Relaxed structures: NbWS4

Sheets with different numbers of (010) layers were taken from layered NbWS4, stacked as in the bulk. Indices refer to the conventional cell of the ordered crystal (Pmmn). On the hexagonal axes of the simpler crystal in which Nb and W aren't told apart, (010) is of the type {0001}. Each sheet stands free in vacuum, and its atoms and in-plane lattice relaxed.

A sheet of NbWS4 (Pmmn), 1 layer, relaxed in PBE+D3(BJ) (GPAW):
6
Lattice="5.6294 0 0 0 3.2432 0 0 0 16.1539" pbc="T T F"
S 2.314 0 6.502
S 5.183 1.622 6.534
W 0.486 0 8.077
Nb 3.252 1.622 8.077
S 5.183 1.622 9.62
S 2.314 0 9.652

A sheet of NbWS4 (Pmmn), 2 layers, relaxed in PBE+D3(BJ) (GPAW):
12
Lattice="5.6177 0 0 0 3.2365 0 0 0 22.1264" pbc="T T F"
S 2.307 0 6.492
S 5.173 1.618 6.525
W 0.484 0 8.074
Nb 3.245 1.618 8.072
S 2.309 0 9.642
S 5.172 1.618 9.613
S 0.446 0 12.514
S 3.309 1.618 12.485
Nb 2.372 0 14.054
W 5.134 1.618 14.052
S 0.445 0 15.601
S 3.31 1.618 15.635
